Relaxed structures: Na2MgCd

A uniaxial stress strained Na2MgCd along [1-100]. Positive strain is tensile. Indices refer to the conventional cell of the ordered crystal (P63/mmc). The atoms and the rest of the lattice relaxed, so that the only stress is the imposed one.

Na2MgCd (P63/mmc), +1.5% uniaxial strain along [1-100], relaxed in LDA:
{"group": "Cmcm", "cell": {"a": 4.956, "b": 8.786, "c": 9.51}, "sites": [["Cd", "4c", 0, 0.3276, 0.25], ["Mg", "4c", 0, 0.004, 0.75], ["Na", "8f", 0, 0.3362, 0.5796]]}

Na2MgCd (P63/mmc), +3% uniaxial strain along [1-100], relaxed in LDA:
{"group": "Cmcm", "cell": {"a": 4.91, "b": 8.916, "c": 9.49}, "sites": [["Cd", "4c", 0, 0.3217, 0.25], ["Mg", "4c", 0, 0.008, 0.75], ["Na", "8f", 0, 0.339, 0.5793]]}

Na2MgCd (P63/mmc), +4.5% uniaxial strain along [1-100], relaxed in LDA:
{"group": "Cmcm", "cell": {"a": 4.86, "b": 9.046, "c": 9.469}, "sites": [["Cd", "4c", 0, 0.3156, 0.25], ["Mg", "4c", 0, 0.0121, 0.75], ["Na", "8f", 0, 0.3416, 0.5788]]}

Na2MgCd (P63/mmc), +4.5% uniaxial strain along [1-100], other dimensions held, relaxed in LDA:
{"group": "Cmcm", "cell": {"a": 4.998, "b": 9.046, "c": 9.528}, "sites": [["Cd", "4c", 0, 0.3224, 0.25], ["Mg", "4c", 0, 0.0079, 0.75], ["Na", "8f", 0, 0.3385, 0.58]]}
